RhPdCu6 (P4/mmm)

RhPdCu6 was modelled from RhNiCu6 (P4/mmm) by replacing Ni by Pd.

How was it computed?
r2SCAN: meta-GGA DFT (our DFT code), gave the structure
PBEsol: plane-wave DFT (our DFT code), relaxed for itself

Computing times, on virtual CPUs of a shared AMD EPYC server
Method | k-points | One run
r2SCAN (our DFT code) | 10×10×5 | 59 s on 1 CPU
PBEsol (our DFT code) | 10×10×5 | 49 s on 1 CPU
MS2 (VASP) | 10×10×5 | not given
HSE06 (our DFT code) | 8×8×4 | 2 min on 4 CPUs
HISS (our DFT code) | 8×8×4 | 96 s on 4 CPUs
One run is the wall time to compute the 8-atom cell from scratch, at fixed geometry with those k-points, plus any analysis of its bands, orbitals and charges, which differs between methods.

The resistivity is only the part that phonons cause in a perfect, ordered crystal, by the Boltzmann equation with harmonic phonons and no thermal expansion. In tests, half of 74 compounds measured 1.1 to 2 times r2SCAN's value, or 1.2 to 2.1 times PBEsol's, in part from their defects. A quarter measured more, carbides often several times as much, and a few about a third less than was computed. The mean over directions is the inverse of the mean conductivity, and is near a polycrystal's value.

Where are the atoms?
The crystal is tetragonal, P4/mmm (No. 123), with a = 3.649 Å, c = 7.371 Å. Its sites are Pd 1a (0, 0, 0); Cu 1c (1/2, 1/2, 0), 1d (1/2, 1/2, 1/2), 4i (0, 1/2, 0.252); Rh 1b (0, 0, 1/2).

What is known of its stability?
At 0 K, r2SCAN finds no imaginary vibration in a supercell of 256 atoms.

What does the calculation predict?
Formation energy (eV/atom): r2SCAN gives −0.025, PBEsol gives −0.012
Volume per atom (Å³): r2SCAN gives 12.27, PBEsol gives 12.09
Resistivity from phonons at 300 K (mean over directions), in μΩ cm: r2SCAN gives 7.25, PBEsol gives 7.33
Bulk modulus (GPa): PBEsol gives 186

It has no band gap in r2SCAN, and the states at the Fermi level are mainly Cu d and Rh d. It has none in HSE06 or HISS either. GAM in the program VASP disagrees on the volume per atom, giving 13.32 Å³.